Relaxed structures from a DFT study of Ca on Zr's site in ZrO2 (Pca21)

They can include metastable forms and reference structures, such as a clean host or a free molecule. Learned potentials proposed many of the starting structures, and made any amorphous part.

A periodic cell (CaO64Zr31), relaxed in HSE06:
96
Lattice="10.5722 0 0 5.2861 -10.1442 0 5.2861 0 -10.1948" pbc="T T T"
Zr 15.993 -8.952 -10.194
Zr 13.422 -6.127 -10.161
Zr 10.717 -3.884 -10.187
Zr 16.007 -3.833 -10.169
Zr 13.341 -1.18 -10.173
Zr 18.531 -6.189 -10.103
Ca 10.649 -9.128 -10.042
O 14.643 -9.971 -8.934
O 11.988 -5.253 -8.915
O 17.266 -5.233 -8.877
O 9.329 -4.893 -8.917
O 14.645 -4.911 -8.909
O 11.939 -0.181 -8.934
O 19.776 -10.11 -8.781
O 6.762 -0.273 -8.823
O 8.72 -7.339 -8.511
O 16.606 -7.901 -8.438
O 13.934 -7.292 -8.432
O 11.28 -2.88 -8.398
O 13.931 -2.304 -8.39
O 8.661 -2.218 -8.384
O 5.989 -2.892 -8.341
O 11.332 -7.949 -8.109
Zr 18.336 -8.999 -7.673
Zr 10.385 -1.197 -7.66
Zr 13.026 -8.96 -7.615
Zr 10.401 -6.276 -7.622
Zr 15.672 -6.278 -7.618
Zr 7.773 -3.855 -7.612
Zr 13.026 -3.893 -7.61
Zr 5.107 -1.204 -7.609
O 14.43 -9.988 -6.374
O 6.471 -5.246 -6.362
O 9.108 -4.915 -6.352
O 14.4 -4.916 -6.36
O 11.787 -0.191 -6.402
O 9.133 -9.959 -6.311
O 11.758 -5.267 -6.328
O 6.481 -0.188 -6.318
O 7.211 -7.932 -5.915
O 15.129 -7.28 -5.854
O 9.843 -7.269 -5.803
O 7.209 -2.86 -5.825
O 12.48 -2.88 -5.824
O 4.544 -2.209 -5.827
O 9.85 -2.221 -5.84
O 12.546 -7.987 -5.699
Zr 10.739 -8.954 -5.082
Zr 16.024 -8.971 -5.142
Zr 8.088 -6.293 -5.095
Zr 13.371 -6.268 -5.05
Zr 5.447 -3.87 -5.12
Zr 10.723 -3.883 -5.062
Zr 8.095 -1.169 -5.085
Zr 13.375 -1.205 -5.097
O 11.995 -0.173 -3.879
O 9.346 -9.974 -3.796
O 14.664 -9.948 -3.836
O 12.017 -5.251 -3.777
O 6.727 -5.218 -3.842
O 9.361 -4.902 -3.803
O 14.651 -4.847 -3.827
O 6.716 -0.178 -3.797
O 6.071 -7.916 -3.429
O 11.284 -7.93 -3.254
O 8.642 -7.288 -3.288
O 6.003 -2.843 -3.311
O 3.339 -2.203 -3.272
O 8.664 -2.189 -3.304
O 14.014 -7.265 -3.234
O 11.296 -2.879 -3.249
Zr 5.236 -6.197 -2.677
Zr 7.742 -9.027 -2.623
Zr 13.059 -8.952 -2.561
Zr 7.766 -3.837 -2.552
Zr 10.383 -6.261 -2.544
Zr 13.05 -3.894 -2.508
Zr 5.117 -1.187 -2.538
Zr 10.406 -1.158 -2.525
O 1.324 -0.259 -1.353
O 14.32 -10.052 -1.322
O 9.112 -9.911 -1.252
O 3.855 -5.114 -1.263
O 6.519 -5.1 -1.324
O 9.142 -4.831 -1.252
O 6.43 -0.129 -1.266
O 11.724 -5.249 -1.231
O 6.917 -7.673 -0.879
O 5.507 -7.265 -0.881
O 9.746 -7.281 -0.754
O 7.192 -2.819 -0.753
O 4.537 -2.237 -0.773
O 12.589 -7.912 -0.741
O 1.957 -2.936 -0.68
O 9.882 -2.166 -0.709
Zr 2.778 -1.161 -0.004

A periodic cell (CaO64Zr31, charge -2), relaxed in HSE06:
96
Lattice="10.5722 0 0 5.2861 -10.1442 0 5.2861 0 -10.1948" pbc="T T T"
Ca 10.703 -8.933 -10.157
Zr 16.028 -3.89 -10.179
Zr 13.379 -1.182 -10.18
O 14.637 -9.972 -8.923
O 12.006 -5.251 -8.926
O 17.29 -5.255 -8.907
O 9.358 -4.894 -8.924
O 14.658 -4.908 -8.913
O 11.961 -0.199 -8.93
O 19.824 -10.054 -8.844
O 6.753 -0.247 -8.838
O 16.583 -7.958 -8.373
O 8.662 -7.288 -8.393
O 13.952 -7.29 -8.399
O 5.993 -2.889 -8.36
O 11.287 -2.881 -8.374
O 13.936 -2.267 -8.382
O 8.657 -2.225 -8.375
O 11.345 -7.91 -8.162
Zr 18.348 -8.988 -7.673
Zr 15.698 -6.269 -7.655
Zr 5.115 -1.173 -7.653
Zr 10.391 -1.192 -7.662
Zr 13.025 -8.964 -7.634
Zr 10.402 -6.266 -7.63
Zr 7.757 -3.889 -7.648
Zr 13.048 -3.905 -7.643
O 14.429 -9.985 -6.371
O 6.484 -5.25 -6.365
O 11.779 -5.253 -6.355
O 9.125 -4.894 -6.36
O 14.423 -4.904 -6.373
O 11.788 -0.186 -6.394
O 9.14 -9.96 -6.337
O 6.484 -0.184 -6.329
O 7.228 -7.945 -5.848
O 9.868 -7.256 -5.795
O 15.149 -7.275 -5.848
O 7.216 -2.869 -5.831
O 12.506 -2.878 -5.819
O 4.569 -2.207 -5.826
O 9.864 -2.207 -5.836
O 12.542 -7.98 -5.737
Zr 10.742 -8.95 -5.08
Zr 16.037 -8.962 -5.116
Zr 8.095 -6.269 -5.084
Zr 13.391 -6.264 -5.083
Zr 5.456 -3.886 -5.092
Zr 10.738 -3.882 -5.085
Zr 8.1 -1.188 -5.086
Zr 13.387 -1.186 -5.09
O 12.007 -0.156 -3.865
O 9.379 -9.98 -3.812
O 14.669 -9.964 -3.835
O 6.75 -5.22 -3.827
O 12.014 -5.245 -3.815
O 9.38 -4.896 -3.817
O 14.657 -4.895 -3.827
O 6.737 -0.177 -3.801
O 6.004 -7.924 -3.327
O 11.279 -7.95 -3.257
O 8.665 -7.276 -3.303
O 13.921 -7.272 -3.296
O 5.995 -2.857 -3.287
O 11.282 -2.865 -3.28
O 3.353 -2.192 -3.275
O 8.649 -2.217 -3.31
Zr 7.746 -8.956 -2.531
Zr 13.061 -8.963 -2.532
Zr 5.111 -6.264 -2.524
Zr 10.406 -6.262 -2.542
Zr 7.765 -3.876 -2.544
Zr 13.041 -3.868 -2.539
Zr 5.124 -1.174 -2.531
Zr 10.42 -1.163 -2.518
O 14.339 -10.077 -1.339
O 9.158 -9.933 -1.266
O 6.482 -5.203 -1.281
O 11.784 -5.248 -1.275
O 9.131 -4.893 -1.277
O 3.845 -4.793 -1.279
O 1.316 -0.283 -1.348
O 6.464 -0.164 -1.267
O 7.288 -7.86 -0.841
O 4.496 -7.121 -0.818
O 12.508 -7.959 -0.72
O 9.904 -7.24 -0.721
O 1.931 -2.896 -0.699
O 7.199 -2.858 -0.744
O 4.569 -2.167 -0.719
O 9.861 -2.225 -0.727
Zr 10.727 -8.954 -0.001
Zr 8.091 -6.269 -0.012
Zr 13.408 -6.25 -0.023
Zr 5.435 -3.873 -0.005
Zr 2.772 -1.154 -0.008

A periodic cell (CaO64Zr31, charge -1, net moment 1 μB), relaxed in HSE06:
96
Lattice="10.5722 0 0 5.2861 -10.1442 0 5.2861 0 -10.1948" pbc="T T T"
Zr 16.011 -8.966 -10.188
Zr 13.379 -6.281 -10.191
Zr 18.601 -6.178 -10.171
Zr 15.996 -3.869 -10.164
Zr 13.375 -1.183 -10.184
Ca 10.746 -9.015 -10.131
O 14.652 -9.972 -8.927
O 12.006 -5.259 -8.923
O 17.281 -5.239 -8.888
O 9.356 -4.905 -8.934
O 14.661 -4.922 -8.908
O 11.968 -0.194 -8.935
O 19.827 -10.06 -8.842
O 6.766 -0.26 -8.833
O 16.598 -7.941 -8.395
O 8.666 -7.28 -8.406
O 13.957 -7.3 -8.392
O 5.99 -2.886 -8.353
O 11.287 -2.884 -8.382
O 13.943 -2.278 -8.405
O 8.666 -2.225 -8.376
O 11.343 -7.917 -8.164
Zr 18.355 -8.98 -7.676
Zr 10.402 -1.194 -7.659
Zr 13.03 -8.967 -7.625
Zr 10.403 -6.27 -7.622
Zr 15.69 -6.275 -7.635
Zr 7.764 -3.867 -7.63
Zr 13.048 -3.904 -7.644
Zr 5.116 -1.174 -7.642
O 14.437 -9.98 -6.373
O 6.483 -5.241 -6.36
O 9.125 -4.893 -6.361
O 14.412 -4.905 -6.373
O 11.792 -0.182 -6.396
O 9.14 -9.953 -6.333
O 11.776 -5.256 -6.343
O 6.485 -0.182 -6.328
O 7.221 -7.935 -5.862
O 9.865 -7.257 -5.798
O 15.146 -7.265 -5.828
O 7.213 -2.859 -5.833
O 12.499 -2.871 -5.828
O 4.558 -2.199 -5.834
O 9.86 -2.207 -5.836
O 12.546 -7.981 -5.725
Zr 10.739 -8.954 -5.079
Zr 16.041 -8.963 -5.122
Zr 8.101 -6.273 -5.091
Zr 13.371 -6.257 -5.084
Zr 5.45 -3.863 -5.118
Zr 10.736 -3.879 -5.079
Zr 8.102 -1.177 -5.092
Zr 13.377 -1.179 -5.09
O 12.003 -0.143 -3.863
O 9.377 -9.979 -3.806
O 14.661 -9.955 -3.837
O 6.736 -5.224 -3.827
O 12.016 -5.243 -3.795
O 9.372 -4.893 -3.813
O 14.655 -4.874 -3.848
O 6.729 -0.187 -3.803
O 6.015 -7.908 -3.338
O 11.292 -7.944 -3.256
O 8.667 -7.28 -3.305
O 13.955 -7.257 -3.258
O 5.992 -2.865 -3.293
O 11.284 -2.859 -3.276
O 3.349 -2.192 -3.275
O 8.649 -2.216 -3.309
Zr 13.065 -8.973 -2.56
Zr 5.148 -6.206 -2.649
Zr 7.753 -8.957 -2.527
Zr 10.401 -6.263 -2.543
Zr 7.766 -3.864 -2.543
Zr 13.035 -3.858 -2.524
Zr 5.124 -1.177 -2.535
Zr 10.42 -1.155 -2.527
O 14.351 -10.061 -1.335
O 9.163 -9.934 -1.261
O 6.43 -5.249 -1.272
O 11.752 -5.234 -1.252
O 3.834 -4.864 -1.28
O 9.102 -4.904 -1.269
O 1.329 -0.303 -1.346
O 6.474 -0.142 -1.269
O 7.268 -7.867 -0.83
O 4.487 -7.208 -0.839
O 7.197 -2.869 -0.751
O 12.607 -7.923 -0.737
O 9.918 -7.256 -0.723
O 1.937 -2.911 -0.683
O 4.567 -2.186 -0.737
O 9.859 -2.213 -0.737
Zr 5.432 -3.873 0
Zr 2.787 -1.164 -0.009

A periodic cell (CaO64Zr31), relaxed in DD-RSH-CAM:
96
Lattice="10.5722 0 0 5.2861 -10.1442 0 5.2861 0 -10.1948" pbc="T T T"
Zr 15.986 -8.952 -10.18
Zr 10.716 -3.874 -10.174
Zr 16 -3.827 -10.153
Zr 8.057 -1.167 -10.186
Zr 13.341 -1.185 -10.157
Zr 18.517 -6.192 -10.084
Zr 13.422 -6.14 -10.137
Ca 10.648 -9.117 -10.026
O 14.664 -9.989 -8.925
O 12.008 -5.229 -8.909
O 17.282 -5.209 -8.862
O 9.352 -4.912 -8.915
O 14.671 -4.938 -8.902
O 11.96 -0.162 -8.928
O 19.797 -10.121 -8.772
O 6.777 -0.25 -8.818
O 16.622 -7.881 -8.463
O 8.735 -7.358 -8.531
O 13.953 -7.318 -8.451
O 6.001 -2.867 -8.361
O 11.294 -2.856 -8.42
O 13.948 -2.327 -8.42
O 8.671 -2.24 -8.407
O 11.356 -7.915 -8.14
Zr 18.343 -8.996 -7.66
Zr 13.022 -8.952 -7.601
Zr 10.397 -6.279 -7.608
Zr 15.678 -6.286 -7.603
Zr 13.028 -3.887 -7.597
Zr 7.774 -3.849 -7.597
Zr 5.112 -1.203 -7.595
Zr 10.386 -1.204 -7.647
O 14.405 -10.007 -6.365
O 6.439 -5.224 -6.351
O 14.371 -4.938 -6.357
O 11.759 -0.169 -6.4
O 9.108 -9.976 -6.295
O 11.726 -5.246 -6.321
O 9.08 -4.935 -6.344
O 6.457 -0.168 -6.31
O 17.764 -7.906 -5.942
O 15.11 -7.306 -5.873
O 7.185 -2.832 -5.851
O 4.525 -2.233 -5.853
O 9.829 -2.246 -5.863
O 9.827 -7.29 -5.829
O 12.464 -2.858 -5.844
O 12.53 -7.966 -5.719
Zr 16.023 -8.965 -5.126
Zr 10.733 -8.948 -5.068
Zr 8.084 -6.306 -5.082
Zr 5.442 -3.865 -5.102
Zr 8.09 -1.175 -5.069
Zr 13.371 -1.211 -5.082
Zr 13.368 -6.271 -5.035
Zr 10.719 -3.875 -5.046
O 12.019 -0.152 -3.876
O 9.369 -9.99 -3.781
O 14.688 -9.97 -3.827
O 6.748 -5.206 -3.831
O 12.039 -5.233 -3.765
O 9.384 -4.922 -3.796
O 14.671 -4.864 -3.823
O 6.737 -0.161 -3.792
O 6.096 -7.892 -3.453
O 11.301 -7.908 -3.275
O 8.667 -7.317 -3.317
O 14.031 -7.285 -3.255
O 11.311 -2.856 -3.269
O 6.018 -2.824 -3.332
O 3.353 -2.223 -3.291
O 8.68 -2.211 -3.327
Zr 5.248 -6.196 -2.67
Zr 7.75 -9.028 -2.611
Zr 13.06 -8.949 -2.548
Zr 10.384 -6.268 -2.531
Zr 13.057 -3.889 -2.493
Zr 7.768 -3.83 -2.536
Zr 5.123 -1.194 -2.521
Zr 10.407 -1.165 -2.507
O 14.304 -10.065 -1.312
O 3.827 -5.137 -1.257
O 6.49 -5.074 -1.321
O 1.305 -0.247 -1.345
O 6.41 -0.109 -1.262
O 9.093 -9.932 -1.24
O 11.7 -5.232 -1.22
O 9.116 -4.851 -1.242
O 6.933 -7.667 -0.904
O 5.534 -7.294 -0.906
O 12.582 -7.891 -0.765
O 9.741 -7.301 -0.773
O 7.176 -2.789 -0.781
O 4.519 -2.256 -0.791
O 1.939 -2.918 -0.697
O 9.862 -2.189 -0.734

A periodic cell (CaO64Zr31, charge -2), relaxed in DD-RSH-CAM:
96
Lattice="10.5722 0 0 5.2861 -10.1442 0 5.2861 0 -10.1948" pbc="T T T"
Zr 16.006 -8.95 -10.181
Zr 13.379 -6.269 -10.189
Zr 10.714 -3.864 -10.185
Zr 16.026 -3.886 -10.161
Zr 8.058 -1.158 -10.189
Zr 13.369 -1.196 -10.163
Ca 10.695 -8.926 -10.141
O 14.659 -9.989 -8.915
O 12.032 -5.229 -8.921
O 17.318 -5.235 -8.898
O 9.384 -4.917 -8.917
O 14.687 -4.93 -8.906
O 11.983 -0.181 -8.924
O 19.837 -10.08 -8.826
O 6.772 -0.231 -8.826
O 16.6 -7.937 -8.399
O 8.68 -7.316 -8.418
O 13.97 -7.315 -8.425
O 6.008 -2.867 -8.385
O 11.3 -2.857 -8.397
O 13.953 -2.292 -8.407
O 8.668 -2.246 -8.401
O 11.371 -7.882 -8.182
Zr 18.347 -8.987 -7.658
Zr 13.029 -8.956 -7.615
Zr 10.406 -6.27 -7.614
Zr 15.704 -6.276 -7.64
Zr 7.763 -3.881 -7.632
Zr 13.051 -3.9 -7.63
Zr 5.119 -1.182 -7.63
Zr 10.39 -1.196 -7.649
O 14.403 -10.005 -6.36
O 6.457 -5.23 -6.358
O 9.096 -4.914 -6.351
O 14.395 -4.926 -6.366
O 11.759 -0.167 -6.389
O 9.114 -9.977 -6.324
O 11.751 -5.232 -6.347
O 6.456 -0.163 -6.319
O 7.213 -7.922 -5.871
O 15.136 -7.298 -5.871
O 7.202 -2.846 -5.854
O 9.848 -2.23 -5.859
O 12.525 -7.959 -5.756
O 9.854 -7.28 -5.819
O 12.49 -2.856 -5.843
O 4.552 -2.229 -5.846
Zr 16.034 -8.958 -5.102
Zr 10.741 -8.945 -5.063
Zr 8.094 -6.277 -5.072
Zr 13.388 -6.271 -5.07
Zr 5.453 -3.879 -5.082
Zr 10.734 -3.875 -5.071
Zr 8.098 -1.192 -5.072
Zr 13.383 -1.191 -5.076
O 12.038 -0.132 -3.861
O 9.408 -10.002 -3.801
O 14.699 -9.985 -3.824
O 6.78 -5.197 -3.824
O 12.043 -5.223 -3.807
O 9.409 -4.916 -3.808
O 14.685 -4.915 -3.821
O 6.765 -0.158 -3.791
O 6.022 -7.902 -3.349
O 11.296 -7.927 -3.277
O 8.682 -7.297 -3.324
O 13.94 -7.297 -3.322
O 6.009 -2.836 -3.311
O 11.299 -2.841 -3.302
O 3.367 -2.213 -3.295
O 8.662 -2.24 -3.332
Zr 7.753 -8.951 -2.52
Zr 13.063 -8.956 -2.52
Zr 5.114 -6.27 -2.512
Zr 10.414 -6.266 -2.531
Zr 7.767 -3.869 -2.53
Zr 13.045 -3.862 -2.523
Zr 5.131 -1.181 -2.516
Zr 10.424 -1.17 -2.504
O 14.316 -10.097 -1.328
O 9.133 -9.946 -1.255
O 6.452 -5.182 -1.276
O 11.759 -5.23 -1.265
O 9.105 -4.913 -1.27
O 3.818 -4.81 -1.266
O 1.3 -0.269 -1.339
O 6.44 -0.141 -1.26
O 7.265 -7.828 -0.868
O 4.467 -7.143 -0.845
O 7.181 -2.837 -0.768
O 12.492 -7.941 -0.742
O 9.885 -7.263 -0.747
O 1.914 -2.874 -0.722
O 4.553 -2.186 -0.745
O 9.848 -2.245 -0.748
Zr 13.405 -6.257 -0.008

A periodic cell (CaO64Zr31, charge -1, net moment 1 μB), relaxed in DD-RSH-CAM:
96
Lattice="10.5722 0 0 5.2861 -10.1442 0 5.2861 0 -10.1948" pbc="T T T"
Zr 16.012 -8.961 -10.174
Zr 13.38 -6.286 -10.177
Zr 18.59 -6.19 -10.157
Zr 10.712 -3.873 -10.185
Zr 8.073 -1.17 -10.192
Zr 13.374 -1.188 -10.171
Ca 10.753 -9.022 -10.112
Zr 15.992 -3.862 -10.148
O 14.675 -9.991 -8.923
O 12.032 -5.237 -8.919
O 17.305 -5.22 -8.881
O 9.376 -4.928 -8.935
O 14.686 -4.942 -8.903
O 11.991 -0.177 -8.928
O 19.841 -10.085 -8.828
O 6.79 -0.247 -8.819
O 16.611 -7.92 -8.414
O 8.674 -7.299 -8.419
O 13.974 -7.32 -8.41
O 6.004 -2.865 -8.373
O 11.299 -2.864 -8.407
O 13.958 -2.303 -8.43
O 8.679 -2.246 -8.401
O 11.365 -7.893 -8.182
Zr 18.356 -8.977 -7.665
Zr 13.031 -8.959 -7.61
Zr 10.403 -6.275 -7.615
Zr 15.694 -6.278 -7.621
Zr 7.766 -3.859 -7.616
Zr 13.048 -3.9 -7.634
Zr 5.116 -1.18 -7.626
Zr 10.403 -1.198 -7.648
O 14.414 -9.998 -6.367
O 6.459 -5.22 -6.354
O 9.1 -4.91 -6.356
O 14.386 -4.926 -6.37
O 11.766 -0.161 -6.391
O 9.115 -9.97 -6.325
O 11.753 -5.24 -6.337
O 6.461 -0.161 -6.32
O 7.207 -7.916 -5.88
O 12.484 -2.85 -5.851
O 7.2 -2.836 -5.854
O 4.541 -2.217 -5.855
O 9.845 -2.225 -5.857
O 9.852 -7.276 -5.817
O 15.133 -7.281 -5.842
O 12.531 -7.963 -5.738
Zr 16.039 -8.956 -5.107
Zr 10.734 -8.949 -5.064
Zr 8.101 -6.281 -5.08
Zr 13.367 -6.262 -5.07
Zr 5.451 -3.85 -5.111
Zr 10.734 -3.871 -5.069
Zr 8.101 -1.179 -5.08
Zr 13.373 -1.184 -5.078
O 14.679 -4.886 -3.853
O 12.025 -0.123 -3.86
O 9.398 -9.999 -3.801
O 14.682 -9.971 -3.831
O 6.755 -5.205 -3.823
O 12.039 -5.223 -3.789
O 9.396 -4.911 -3.81
O 6.75 -0.169 -3.798
O 6.028 -7.887 -3.35
O 11.306 -7.928 -3.272
O 8.681 -7.295 -3.32
O 13.975 -7.269 -3.262
O 6.005 -2.847 -3.316
O 11.298 -2.839 -3.297
O 3.36 -2.211 -3.294
O 8.66 -2.235 -3.331
Zr 5.157 -6.196 -2.651
Zr 7.758 -8.952 -2.513
Zr 13.065 -8.966 -2.546
Zr 10.405 -6.266 -2.531
Zr 7.77 -3.854 -2.531
Zr 13.035 -3.853 -2.508
Zr 5.127 -1.183 -2.525
Zr 10.423 -1.157 -2.515
O 14.336 -10.074 -1.33
O 9.145 -9.956 -1.258
O 6.402 -5.237 -1.269
O 3.8 -4.889 -1.281
O 9.076 -4.926 -1.268
O 1.317 -0.294 -1.342
O 6.455 -0.126 -1.267
O 11.725 -5.218 -1.238
O 7.268 -7.856 -0.841
O 12.599 -7.911 -0.75
O 4.512 -7.205 -0.831
O 7.18 -2.851 -0.773
O 4.55 -2.21 -0.762
O 9.843 -2.236 -0.762
O 9.908 -7.273 -0.743
O 1.919 -2.893 -0.701
